Relaxed structures: LaYSeS

One point defect at a time was put into LaYSeS: S vacancy; Se vacancy; Y vacancy. The perfect cell has 28 atoms. Its lattice was held, and the atoms relaxed.

A neutral S vacancy in LaYSeS (R3m), 28-atom cell, relaxed in r2SCAN:
{"group": "R3", "cell": {"a": 10.792, "c": 20.569}, "sites": [["La", "3a", 0, 0, 0.9997], ["La", "9b", 0.0479, 0.2403, 0.6655], ["La", "9b", 0.1402, 0.7131, 0.9996], ["S", "9b", 0.0463, 0.2371, 0.417], ["S", "9b", 0.1442, 0.715, 0.7508], ["Se", "3a", 0, 0, 0.2372], ["Se", "9b", 0.0479, 0.2368, 0.9029], ["Se", "9b", 0.1432, 0.7141, 0.2362], ["Y", "3a", 0, 0, 0.4862], ["Y", "9b", 0.0479, 0.2387, 0.1531], ["Y", "9b", 0.1401, 0.7155, 0.4872]]}

A neutral S vacancy in LaYSeS (R3m), 28-atom cell, relaxed in PBEsol:
{"group": "R3", "cell": {"a": 10.64, "c": 20.293}, "sites": [["La", "3a", 0, 0, 0.0009], ["La", "9b", 0.0474, 0.8082, 0.6677], ["La", "9b", 0.1396, 0.4248, 0.0024], ["S", "9b", 0.0486, 0.8105, 0.9166], ["S", "9b", 0.1427, 0.4287, 0.2503], ["Se", "3a", 0, 0, 0.7626], ["Se", "9b", 0.048, 0.8105, 0.4295], ["Se", "9b", 0.1445, 0.4298, 0.7635], ["Y", "3a", 0, 0, 0.5132], ["Y", "9b", 0.0492, 0.8053, 0.178], ["Y", "9b", 0.1427, 0.4278, 0.513]]}

A neutral S vacancy in LaYSeS (R3m), 28-atom cell, relaxed in r2SCAN+SOC:
{"group": "R3", "cell": {"a": 10.794, "c": 20.562}, "sites": [["La", "3a", 0, 0, 0.9996], ["La", "9b", 0.0479, 0.2403, 0.6655], ["La", "9b", 0.1402, 0.7131, 0.9996], ["S", "9b", 0.0464, 0.2371, 0.417], ["S", "9b", 0.1442, 0.715, 0.7508], ["Se", "3a", 0, 0, 0.2372], ["Se", "9b", 0.0479, 0.2368, 0.9029], ["Se", "9b", 0.1432, 0.7141, 0.2362], ["Y", "3a", 0, 0, 0.4863], ["Y", "9b", 0.0479, 0.2388, 0.1531], ["Y", "9b", 0.1401, 0.7155, 0.4872]]}

A neutral Se vacancy in LaYSeS (R3m), 28-atom cell, relaxed in r2SCAN:
{"group": "R3", "cell": {"a": 10.792, "c": 20.569}, "sites": [["La", "3a", 0, 0, 0.2861], ["La", "9b", 0.0487, 0.2387, 0.9522], ["La", "9b", 0.1425, 0.7128, 0.2853], ["S", "3a", 0, 0, 0.036], ["S", "9b", 0.0455, 0.2387, 0.7029], ["S", "9b", 0.1407, 0.7128, 0.0362], ["Se", "9b", 0.0492, 0.2394, 0.1893], ["Se", "9b", 0.1428, 0.7152, 0.522], ["Y", "3a", 0, 0, 0.7711], ["Y", "9b", 0.0463, 0.2362, 0.4385], ["Y", "9b", 0.144, 0.7157, 0.7716]]}

A neutral Se vacancy in LaYSeS (R3m), 28-atom cell, relaxed in PBEsol:
{"group": "R3", "cell": {"a": 10.64, "c": 20.293}, "sites": [["La", "3a", 0, 0, 0.429], ["La", "9b", 0.0461, 0.8085, 0.0957], ["La", "9b", 0.1431, 0.4278, 0.4293], ["S", "3a", 0, 0, 0.6789], ["S", "9b", 0.0459, 0.8075, 0.3453], ["S", "9b", 0.1404, 0.4282, 0.6786], ["Se", "9b", 0.0486, 0.8094, 0.8583], ["Se", "9b", 0.1433, 0.4271, 0.1912], ["Y", "3a", 0, 0, 0.9424], ["Y", "9b", 0.0491, 0.8105, 0.6088], ["Y", "9b", 0.1424, 0.4292, 0.9422]]}

A neutral Se vacancy in LaYSeS (R3m), 28-atom cell, relaxed in r2SCAN+SOC:
{"group": "R3", "cell": {"a": 10.794, "c": 20.562}, "sites": [["La", "3a", 0, 0, 0.1432], ["La", "9b", 0.0487, 0.2387, 0.8093], ["La", "9b", 0.1425, 0.7128, 0.1424], ["S", "3a", 0, 0, 0.8931], ["S", "9b", 0.0455, 0.2387, 0.5601], ["S", "9b", 0.1407, 0.7128, 0.8934], ["Se", "9b", 0.0493, 0.2394, 0.0464], ["Se", "9b", 0.1428, 0.7151, 0.3792], ["Y", "3a", 0, 0, 0.6282], ["Y", "9b", 0.0464, 0.2362, 0.2957], ["Y", "9b", 0.144, 0.7157, 0.6287]]}

A neutral Y vacancy in LaYSeS (R3m), 28-atom cell, relaxed in r2SCAN:
{"group": "R3", "cell": {"a": 10.792, "c": 20.569}, "sites": [["La", "3a", 0, 0, 0.1432], ["La", "9b", 0.0525, 0.2348, 0.8064], ["La", "9b", 0.1429, 0.7138, 0.144], ["S", "3a", 0, 0, 0.8936], ["S", "9b", 0.0488, 0.2438, 0.5579], ["S", "9b", 0.1428, 0.7146, 0.8937], ["Se", "3a", 0, 0, 0.3809], ["Se", "9b", 0.048, 0.2379, 0.047], ["Se", "9b", 0.1415, 0.7178, 0.3797], ["Y", "9b", 0.0482, 0.24, 0.2966], ["Y", "9b", 0.1417, 0.716, 0.6293]]}

A neutral Y vacancy in LaYSeS (R3m), 28-atom cell, relaxed in PBEsol:
{"group": "R3", "cell": {"a": 10.64, "c": 20.293}, "sites": [["La", "3a", 0, 0, 0.7144], ["La", "9b", 0.0469, 0.8095, 0.3804], ["La", "9b", 0.1496, 0.431, 0.7175], ["S", "3a", 0, 0, 0.9642], ["S", "9b", 0.0478, 0.8092, 0.6307], ["S", "9b", 0.1399, 0.4247, 0.9656], ["Se", "3a", 0, 0, 0.4759], ["Se", "9b", 0.0505, 0.8107, 0.1444], ["Se", "9b", 0.1437, 0.4286, 0.4764], ["Y", "9b", 0.0492, 0.8087, 0.8939], ["Y", "9b", 0.1418, 0.4272, 0.2269]]}

A neutral Y vacancy in LaYSeS (R3m), 28-atom cell, relaxed in r2SCAN+SOC:
{"group": "R3", "cell": {"a": 10.794, "c": 20.562}, "sites": [["La", "3a", 0, 0, 0.5717], ["La", "9b", 0.0525, 0.2349, 0.2349], ["La", "9b", 0.143, 0.7138, 0.5726], ["S", "3a", 0, 0, 0.3221], ["S", "9b", 0.0488, 0.2438, 0.9865], ["S", "9b", 0.1428, 0.7146, 0.3222], ["Se", "3a", 0, 0, 0.8095], ["Se", "9b", 0.0481, 0.2379, 0.4756], ["Se", "9b", 0.1416, 0.7178, 0.8083], ["Y", "9b", 0.0482, 0.2399, 0.7251], ["Y", "9b", 0.1417, 0.716, 0.0579]]}
